Relaxed structures: TiCr3Al2C2

A uniaxial stress strained TiCr3Al2C2 along [11-20]. Positive strain is tensile. The atoms and the rest of the lattice relaxed, so that the only stress is the imposed one.

TiCr3Al2C2 (P3m1), -2.4% uniaxial strain along [11-20], relaxed in PBEsol (Quantum ESPRESSO):
{"group": "Cm", "cell": {"a": 4.981, "b": 2.796, "c": 12.905, "beta": 90.08}, "sites": [["Al", "2a", 0.0045, 0, 0.2458], ["Al", "2a", 0.3278, 0, 0.7627], ["C", "2a", 0.1664, 0.5, 0.0035], ["C", "2a", 0.1674, 0.5, 0.4881], ["Cr", "2a", 0.3342, 0, 0.085], ["Cr", "2a", 0.3351, 0, 0.4084], ["Cr", "2a", 0.4988, 0.5, 0.9222], ["Ti", "2a", 0.499, 0.5, 0.5842]]}

TiCr3Al2C2 (P3m1), -1.2% uniaxial strain along [11-20], relaxed in PBEsol (Quantum ESPRESSO):
{"group": "Cm", "cell": {"a": 4.971, "b": 2.83, "c": 12.864, "beta": 90.04}, "sites": [["Al", "2a", 0.0022, 0, 0.2459], ["Al", "2a", 0.3306, 0, 0.7627], ["C", "2a", 0.1665, 0.5, 0.0035], ["C", "2a", 0.167, 0.5, 0.4881], ["Cr", "2a", 0.3337, 0, 0.0849], ["Cr", "2a", 0.3342, 0, 0.4085], ["Cr", "2a", 0.4994, 0.5, 0.9224], ["Ti", "2a", 0.4995, 0.5, 0.584]]}

TiCr3Al2C2 (P3m1), +1.2% uniaxial strain along [11-20], relaxed in PBEsol (Quantum ESPRESSO):
{"group": "Cm", "cell": {"a": 4.952, "b": 2.899, "c": 12.784, "beta": 90.04}, "sites": [["Al", "2a", 0.0022, 0, 0.2459], ["Al", "2a", 0.164, 0.5, 0.7628], ["C", "2a", 0.3332, 0, 0.0036], ["C", "2a", 0.3337, 0, 0.4881], ["Cr", "2a", 0.167, 0.5, 0.0845], ["Cr", "2a", 0.1675, 0.5, 0.4087], ["Cr", "2a", 0.4995, 0.5, 0.9229], ["Ti", "2a", 0.4995, 0.5, 0.5835]]}

TiCr3Al2C2 (P3m1), +2.4% uniaxial strain along [11-20], relaxed in PBEsol (Quantum ESPRESSO):
{"group": "Cm", "cell": {"a": 4.943, "b": 2.934, "c": 12.742, "beta": 90.08}, "sites": [["Al", "2a", 0.0045, 0, 0.2459], ["Al", "2a", 0.1613, 0.5, 0.7628], ["C", "2a", 0.3331, 0, 0.0037], ["C", "2a", 0.3341, 0, 0.4881], ["Cr", "2a", 0.1673, 0.5, 0.0844], ["Cr", "2a", 0.1682, 0.5, 0.4087], ["Cr", "2a", 0.499, 0.5, 0.9232], ["Ti", "2a", 0.4991, 0.5, 0.5832]]}

TiCr3Al2C2 (P3m1), +2.4% uniaxial strain along [11-20], other dimensions held, relaxed in PBEsol (Quantum ESPRESSO):
{"group": "Cm", "cell": {"a": 4.962, "b": 2.934, "c": 12.824, "beta": 90.0}, "sites": [["Al", "2a", 0.0036, 0, 0.2458], ["Al", "2a", 0.1624, 0.5, 0.763], ["C", "2a", 0.3331, 0, 0.0037], ["C", "2a", 0.334, 0, 0.488], ["Cr", "2a", 0.167, 0.5, 0.084], ["Cr", "2a", 0.1681, 0.5, 0.4091], ["Cr", "2a", 0.4993, 0.5, 0.9236], ["Ti", "2a", 0.4991, 0.5, 0.5828]]}
